Crystal record: Rh5Cu3 (Cmmm)

Rh5Cu3 was built from Pt5Cu3 (Cmmm) by replacing Pt by Rh.

We optimised the atoms and lattice with plane-wave r2SCAN in our DFT code, keeping the symmetry. We then ran PBEsol+SOC (VASP) on the result. For comparison we relaxed it with the hybrid HSE06 (our DFT code) and PBEsol (our DFT code).

Computing times, on virtual CPUs of a shared AMD EPYC server
Method | k-points | One run
r2SCAN (our DFT code) | 7×7×10 | 75 s on 1 CPU
PBEsol (our DFT code) | 7×7×10 | 47 s on 1 CPU
PBEsol+SOC (VASP) | 7×7×10 | not given
r2SCAN+rVV10 (our DFT code) | 7×7×10 | 56 s on 2 CPUs
HSE06 (our DFT code) | 6×6×8 | 54 s on 6 CPUs
HSE12s (our DFT code) | 6×6×8 | 58 s on 6 CPUs
One run is the wall time to compute the 8-atom cell from scratch, at fixed geometry with those k-points, plus any analysis of its bands, orbitals and charges, which differs between methods.

HSE06 tends to make a metal's bands too wide and its moments too large, so a GGA is often nearer to measurement. The density of states is a broadened average over interpolated bands, and can be 20% or more from the value at the Fermi level itself.

The crystal is orthorhombic (Cmmm). Its primitive cell in POSCAR format:
Rh5Cu3
1.0
3.764 -3.7341 0
3.764 3.7341 0
0 0 3.7156
Cu Rh
3 5
Direct
0.5 0.5 0
0.7413 0.2587 0.5
0.2587 0.7413 0.5
0 0 0
0 0.5 0
0.5 0 0
0.2455 0.2455 0.5
0.7545 0.7545 0.5

At 0 K, PBEsol finds no imaginary vibration at the zone centre. In r2SCAN it is unstable against its elements.

Property | Method and value
Formation energy (eV/atom) | r2SCAN gives 0.099, HSE06 gives 0.106, PBEsol gives 0.120
Volume per atom (Å³) | r2SCAN gives 13.06, HSE06 gives 13.08, PBEsol gives 12.86
Bulk modulus (GPa) | r2SCAN gives 227, HSE06 gives 214, PBEsol gives 238
Density of states at E_F (states/eV per atom) | r2SCAN gives 1.25, HSE06 gives 0.75, PBEsol gives 1.34, PBEsol+SOC gives 1.35
Shear modulus (GPa) | r2SCAN gives 87, HSE06 gives 87, PBEsol gives 93
Debye temperature from elasticity (K) | r2SCAN gives 396, HSE06 gives 395, PBEsol gives 407
Highest phonon at Γ (cm⁻¹) | HSE06 gives 238, PBEsol gives 251

It has no band gap in r2SCAN, and the states at the Fermi level are mainly Rh d. It has none in HSE06 or HSE12s either.